Tetragonal Mg2ZnNi from first principles

This crystal was built from Mg2PdNi (P4/mmm) by replacing Pd by Zn.

How was it computed?
r2SCAN: meta-GGA DFT (our DFT code), gave the structure
PBEsol: plane-wave DFT (our DFT code), relaxed for itself

Computing times, on virtual CPUs of a shared AMD EPYC server
Method | k-points | One run
r2SCAN (our DFT code) | 9×9×12 | 34 s on 1 CPU
PBEsol (our DFT code) | 9×9×12 | 26 s on 1 CPU
rMS-RPBEl (VASP) | 9×9×12 | not given
TPSS (VASP) | 9×9×12 | not given
HSE06 (our DFT code) | 7×7×10 | 54 s on 2 CPUs
HISS (our DFT code) | 7×7×10 | 59 s on 2 CPUs
RPA@r2SCAN (VASP) | n/a | not given
PBEsol+DMFT (w2dynamics) | 16×12×12 | not given
One run is the wall time to compute the 4-atom cell from scratch, at fixed geometry with those k-points, plus any analysis of its bands, orbitals and charges, which differs between methods. The RPA's time for a cell covers about twenty starts of its program, on the primitive cell and several k-meshes, which count as one run. DMFT's k-points and times are for primitive cells, which can have fewer atoms, and one run covers its bands and all the iterations of its loop.

A machine-learned potential finds that this structure, once disturbed, distorts and gains at least 12 meV per atom. The properties listed below are for a state with no moment on Ni. The plasma energy is the unscreened one, from the bands' slopes on the Fermi surface, which was sampled on a fine grid of its own, and not on the k-mesh. It is not the plasmon's energy, which is shifted by transitions between bands. Among metals that have been measured, Drude fits to optical data mostly come within 10% of such values for simple and noble metals. They are up to about 40% lower for transition metals and their compounds, and lower still for strongly correlated ones. The mean over directions is a root mean square. The product ρλ of resistivity and mean free path follows from the Fermi surface alone, which was sampled on a fine grid of its own, and not on the k-mesh. It assumes one mean free path λ for all electrons, and gives neither ρ nor λ by itself. The smaller it is, the less resistivity a thin film's or wire's surfaces add. As a guide to real films it is rough: among metals that have been measured, fits to resistivity against thickness match it for some, and are larger for most, at times tenfold. The mean over directions is a harmonic one.

Where are the atoms?
The crystal is tetragonal, P4/mmm (No. 123), with a = 4.339 Å, c = 3.248 Å. Its sites are Mg 2e (0, 1/2, 1/2); Ni 1a (0, 0, 0); Zn 1c (1/2, 1/2, 0).

What does the calculation predict?
Property | r2SCAN | PBEsol
Formation energy (eV/atom) | −0.073 | −0.078
Volume per atom (Å³) | 15.29 | 15.17
Drude plasma energy (mean over directions), in eV | 6.78 | 6.73
Resistivity times mean free path, ρλ (mean over directions), in 10⁻¹⁶ Ω m² | 9.28 | 9.19

It has no band gap in r2SCAN. It has none in HSE06 or HISS either. Dynamical mean-field theory (PBEsol+DMFT in w2dynamics; U = 8.5 eV and J = 0.93 eV on Ni d) describes the paramagnet at 600 K. Such results depend on U and J. The paramagnet is a Fermi liquid. It has a mass enhancement of 1.2 and no large unscreened d moment.

What is known of its stability?
At 0 K, PBEsol finds no imaginary vibration at the zone centre, though the machine-learned potential PET-OMat-S finds it unstable, with imaginary vibration in a supercell of 64 atoms (down to 49i cm⁻¹). The RPA's numerical error is about 5 meV per atom in a crystal with a clear gap and 15 in one without, or at times three times that, so it doesn't resolve smaller differences. Its formation energies count from magnetic elements whose own energies can be 0.1 to 0.2 eV per atom off. In RPA@r2SCAN (VASP), at the r2SCAN geometry, this crystal's formation energy from the elements is −0.099 eV/atom.